Computed properties of Sc2AgCu (Cmcm)

This crystal was modelled from Sc2AgZn (Cmcm) by replacing Zn by Cu.

r2SCAN: meta-GGA DFT, gave the structure
HSE06: hybrid DFT, relaxed for itself
PBEsol: plane-wave DFT, relaxed for itself

Computing times, on virtual CPUs of a shared AMD EPYC server
Method | k-points | One run
r2SCAN | 7×7×8 | 63 s on 1 CPU
PBEsol | 7×7×8 | 49 s on 1 CPU
r2SCAN+D3(BJ)-ATM | 7×7×8 | 71 s on 1 CPU
HSE06 | 6×6×7 | 90 s on 6 CPUs
HISS | 6×6×7 | 79 s on 6 CPUs
One run is the wall time to compute the 8-atom cell from scratch, at fixed geometry with those k-points, plus any analysis of its bands, orbitals and charges, which differs between methods.

The resistivity is only the part that phonons cause in a perfect, ordered crystal, by the Boltzmann equation with harmonic phonons and no thermal expansion. In tests, half of 74 compounds measured 1.1 to 2 times r2SCAN's value, or 1.2 to 2.1 times PBEsol's, in part from their defects. A quarter measured more, carbides often several times as much, and a few about a third less than was computed. The mean over directions is the inverse of the mean conductivity, and is near a polycrystal's value. HSE06 tends to make a metal's bands too wide and its moments too large, so a GGA is often nearer to measurement.

data_Sc2AgCu
_symmetry_space_group_name_H-M 'Cmcm'
_symmetry_Int_Tables_number 63
_cell_length_a 6.711
_cell_length_b 9.443
_cell_length_c 4.669
_cell_angle_alpha 90
_cell_angle_beta 90
_cell_angle_gamma 90
loop_
_atom_site_label
_atom_site_fract_x
_atom_site_fract_y
_atom_site_fract_z
Sc1 0.2605 0.374 0.25
Cu1 0 0.1186 0.25
Ag1 0 0.6193 0.25

Formation energy (eV/atom): r2SCAN gives −0.268, HSE06 gives −0.270, PBEsol gives −0.270
Volume per atom (Å³): r2SCAN gives 18.49, HSE06 gives 18.87, PBEsol gives 18.00
Resistivity from phonons at 300 K (mean over directions), in μΩ cm: r2SCAN gives 26.5, PBEsol gives 26.4
Bulk modulus (GPa): PBEsol gives 94

It has no band gap in r2SCAN. It has none in HSE06 or HISS either.

At 0 K, r2SCAN finds no imaginary vibration in a supercell of 96 atoms.